Relaxed structures: Ag2ZnSiS4

A uniaxial stress strained Ag2ZnSiS4 along [001]. Positive strain is tensile. The atoms and the rest of the lattice relaxed, so that the only stress is the imposed one.

Ag2ZnSiS4 (Pc), +0.5% uniaxial strain along [001], relaxed in HSE06 (VASP):
{"group": "Pc", "cell": {"a": 6.443, "b": 6.587, "c": 10.247, "beta": 128.95}, "sites": [["Ag", "2a", 0.2586, 0.3216, 0.2478], ["Ag", "2a", 0.9993, 0.1516, 0.4986], ["S", "2a", 0.1416, 0.3136, 0.7752], ["S", "2a", 0.4049, 0.1245, 0.5082], ["S", "2a", 0.6195, 0.3396, 0.2176], ["S", "2a", 0.8102, 0.2, 0.9826], ["Si", "2a", 0.4931, 0.1839, 0.9957], ["Zn", "2a", 0.743, 0.3143, 0.7422]]}

Ag2ZnSiS4 (Pc), +0.5% uniaxial strain along [001], relaxed in PBEsol (VASP):
{"group": "Pc", "cell": {"a": 6.374, "b": 6.506, "c": 10.073, "beta": 129.25}, "sites": [["Ag", "2a", 0.0029, 0.15, 0.501], ["Ag", "2a", 0.2596, 0.3241, 0.2458], ["S", "2a", 0.1359, 0.3177, 0.77], ["S", "2a", 0.3965, 0.131, 0.5045], ["S", "2a", 0.6244, 0.3382, 0.2248], ["S", "2a", 0.8164, 0.1967, 0.9843], ["Si", "2a", 0.4925, 0.182, 0.9958], ["Zn", "2a", 0.7423, 0.3159, 0.7415]]}

Ag2ZnSiS4 (Pc), +0.5% uniaxial strain along [001], relaxed in r2SCAN (VASP):
{"group": "Pc", "cell": {"a": 6.428, "b": 6.537, "c": 10.201, "beta": 128.99}, "sites": [["Ag", "2a", 0.001, 0.1537, 0.0001], ["Ag", "2a", 0.767, 0.3199, 0.2536], ["S", "2a", 0.1825, 0.3402, 0.2807], ["S", "2a", 0.3876, 0.1275, 0.9922], ["S", "2a", 0.5903, 0.3151, 0.7258], ["S", "2a", 0.8463, 0.1994, 0.5179], ["Si", "2a", 0.5016, 0.1836, 0.5045], ["Zn", "2a", 0.2584, 0.3136, 0.7574]]}

Ag2ZnSiS4 (Pc), +1% uniaxial strain along [001], relaxed in HSE06 (VASP):
{"group": "Pc", "cell": {"a": 6.447, "b": 6.575, "c": 10.237, "beta": 128.68}, "sites": [["Ag", "2a", 0.2565, 0.3217, 0.2466], ["Ag", "2a", 0.9999, 0.1515, 0.4985], ["S", "2a", 0.1426, 0.3128, 0.7759], ["S", "2a", 0.4058, 0.1256, 0.5084], ["S", "2a", 0.6192, 0.339, 0.2178], ["S", "2a", 0.81, 0.2003, 0.9825], ["Si", "2a", 0.4931, 0.1837, 0.9958], ["Zn", "2a", 0.7433, 0.3144, 0.7422]]}

Ag2ZnSiS4 (Pc), +1% uniaxial strain along [001], relaxed in PBEsol (VASP):
{"group": "Pc", "cell": {"a": 6.379, "b": 6.495, "c": 10.059, "beta": 128.98}, "sites": [["Ag", "2a", 0.0034, 0.1503, 0.5007], ["Ag", "2a", 0.2575, 0.3241, 0.2446], ["S", "2a", 0.1368, 0.3169, 0.7707], ["S", "2a", 0.3974, 0.1321, 0.5048], ["S", "2a", 0.6241, 0.3377, 0.2251], ["S", "2a", 0.8161, 0.1969, 0.9843], ["Si", "2a", 0.4924, 0.1817, 0.996], ["Zn", "2a", 0.7427, 0.316, 0.7416]]}

Ag2ZnSiS4 (Pc), +1% uniaxial strain along [001], relaxed in r2SCAN (VASP):
{"group": "Pc", "cell": {"a": 6.432, "b": 6.524, "c": 10.2, "beta": 128.8}, "sites": [["Ag", "2a", 0.002, 0.1539, 0.5], ["Ag", "2a", 0.2572, 0.32, 0.2448], ["S", "2a", 0.1395, 0.3142, 0.7751], ["S", "2a", 0.4042, 0.1289, 0.5081], ["S", "2a", 0.621, 0.3392, 0.2197], ["S", "2a", 0.81, 0.1995, 0.9819], ["Si", "2a", 0.4925, 0.1831, 0.9957], ["Zn", "2a", 0.7438, 0.3142, 0.7426]]}

Ag2ZnSiS4 (Pc), +1.5% uniaxial strain along [001], relaxed in HSE06 (VASP):
{"group": "Pc", "cell": {"a": 6.451, "b": 6.564, "c": 10.225, "beta": 128.4}, "sites": [["Ag", "2a", 0.0004, 0.1515, 0.4984], ["Ag", "2a", 0.2546, 0.3216, 0.2456], ["S", "2a", 0.1435, 0.312, 0.7767], ["S", "2a", 0.4067, 0.1266, 0.5088], ["S", "2a", 0.6188, 0.3384, 0.2179], ["S", "2a", 0.8097, 0.2006, 0.9824], ["Si", "2a", 0.493, 0.1834, 0.9959], ["Zn", "2a", 0.7436, 0.3146, 0.7422]]}

Ag2ZnSiS4 (Pc), +1.5% uniaxial strain along [001], relaxed in PBEsol (VASP):
{"group": "Pc", "cell": {"a": 6.383, "b": 6.483, "c": 10.045, "beta": 128.7}, "sites": [["Ag", "2a", 0.0039, 0.1505, 0.5006], ["Ag", "2a", 0.2555, 0.3239, 0.2433], ["S", "2a", 0.1376, 0.3162, 0.7715], ["S", "2a", 0.3982, 0.1332, 0.5052], ["S", "2a", 0.6238, 0.3371, 0.2253], ["S", "2a", 0.8159, 0.197, 0.9843], ["Si", "2a", 0.4923, 0.1814, 0.9961], ["Zn", "2a", 0.7431, 0.3161, 0.7416]]}

Ag2ZnSiS4 (Pc), +1.5% uniaxial strain along [001], relaxed in r2SCAN (VASP):
{"group": "Pc", "cell": {"a": 6.436, "b": 6.51, "c": 10.189, "beta": 128.52}, "sites": [["Ag", "2a", 0.0031, 0.1539, 0.5003], ["Ag", "2a", 0.2548, 0.3199, 0.2433], ["S", "2a", 0.1404, 0.3135, 0.776], ["S", "2a", 0.4051, 0.1303, 0.5083], ["S", "2a", 0.6209, 0.3382, 0.22], ["S", "2a", 0.8095, 0.1998, 0.9817], ["Si", "2a", 0.4925, 0.1826, 0.9958], ["Zn", "2a", 0.744, 0.3147, 0.7425]]}

Ag2ZnSiS4 (Pc), +1.5% uniaxial strain along [001], other dimensions held, relaxed in HSE06 (VASP):
{"group": "Pc", "cell": {"a": 6.476, "b": 6.599, "c": 10.267, "beta": 128.64}, "sites": [["Ag", "2a", 0.0008, 0.1505, 0.4987], ["Ag", "2a", 0.2559, 0.3219, 0.2462], ["S", "2a", 0.143, 0.3123, 0.7766], ["S", "2a", 0.4067, 0.1251, 0.5087], ["S", "2a", 0.6188, 0.3389, 0.2174], ["S", "2a", 0.8088, 0.2005, 0.9822], ["Si", "2a", 0.493, 0.1837, 0.9958], ["Zn", "2a", 0.7433, 0.3145, 0.7422]]}

Ag2ZnSiS4 (Pc), +1.5% uniaxial strain along [001], other dimensions held, relaxed in PBEsol (VASP):
{"group": "Pc", "cell": {"a": 6.408, "b": 6.518, "c": 10.093, "beta": 128.95}, "sites": [["Ag", "2a", 0.0038, 0.1497, 0.5006], ["Ag", "2a", 0.2569, 0.3243, 0.2443], ["S", "2a", 0.1373, 0.3164, 0.7711], ["S", "2a", 0.3982, 0.1318, 0.5051], ["S", "2a", 0.6233, 0.3376, 0.2246], ["S", "2a", 0.8156, 0.1968, 0.9843], ["Si", "2a", 0.4924, 0.1817, 0.9959], ["Zn", "2a", 0.7429, 0.3161, 0.7418]]}

Ag2ZnSiS4 (Pc), +1.5% uniaxial strain along [001], other dimensions held, relaxed in r2SCAN (VASP):
{"group": "Pc", "cell": {"a": 6.462, "b": 6.551, "c": 10.233, "beta": 128.76}, "sites": [["Ag", "2a", 0.0029, 0.153, 0.5001], ["Ag", "2a", 0.2565, 0.3206, 0.2444], ["S", "2a", 0.1399, 0.3137, 0.7756], ["S", "2a", 0.4051, 0.1283, 0.5082], ["S", "2a", 0.6206, 0.3394, 0.2193], ["S", "2a", 0.8092, 0.1995, 0.9818], ["Si", "2a", 0.4926, 0.1833, 0.9957], ["Zn", "2a", 0.7437, 0.3139, 0.7426]]}
